Monoclinic Ag2InAlO4 from first principles

This crystal was modelled from Cu2InAlO4 (C2/m; itself made from CuInO2 by substitution) by replacing Cu by Ag.

Structure relaxed by PBE in the program Quantum ESPRESSO. Also run on that structure: the hybrid HSE06+D3(BJ) (VASP) and rSCAN (VASP). Relaxed separately: the machine-learned potential MACE-MPA-0.

Computing times, on virtual CPUs of a shared server
Method | k-points | One run
PBE (Quantum ESPRESSO) | 8×8×4 | 3 min on 4 CPUs
rSCAN (VASP) | 8×8×4 | not given
HSE06+D3(BJ) (VASP) | 4×4×3 | not given
MACE-MPA-0 | n/a | under 1 s on 1 CPU
One run is the wall time to compute the 8-atom cell from scratch, at fixed geometry with those k-points, plus any analysis of its bands, orbitals and charges, which differs between methods.

data_Ag2InAlO4
_symmetry_space_group_name_H-M 'C2/m'
_symmetry_Int_Tables_number 12
_cell_length_a 12.634
_cell_length_b 3.105
_cell_length_c 5.468
_cell_angle_alpha 90
_cell_angle_beta 97.56
_cell_angle_gamma 90
loop_
_atom_site_label
_atom_site_fract_x
_atom_site_fract_y
_atom_site_fract_z
O1 0.0796 0 0.1667
O2 0.4174 0 0.2743
Al1 0 0.5 0
Ag1 0.2481 0 0.2363
In1 0 0 0.5

Al has 6 O at 1.94 to 2.00 Å; In has 6 O at 2.16 to 2.19 Å.

Band gap (eV): PBE gives 0.84, HSE06+D3(BJ) gives 2.14, rSCAN gives 1.22
Formation energy (eV/atom): PBE gives −1.441, MACE-MPA-0 gives −1.593
Volume per atom (Å³): PBE gives 13.29, MACE-MPA-0 gives 13.36
Bulk modulus (GPa): MACE-MPA-0 gives 129
Harmonic-mean electron mass (m_e): PBE gives 0.350

In PBE the gap is indirect; the valence edge is mainly Ag d and O p.

At 0 K, MACE-MPA-0 finds no imaginary vibration in a supercell of 64 atoms.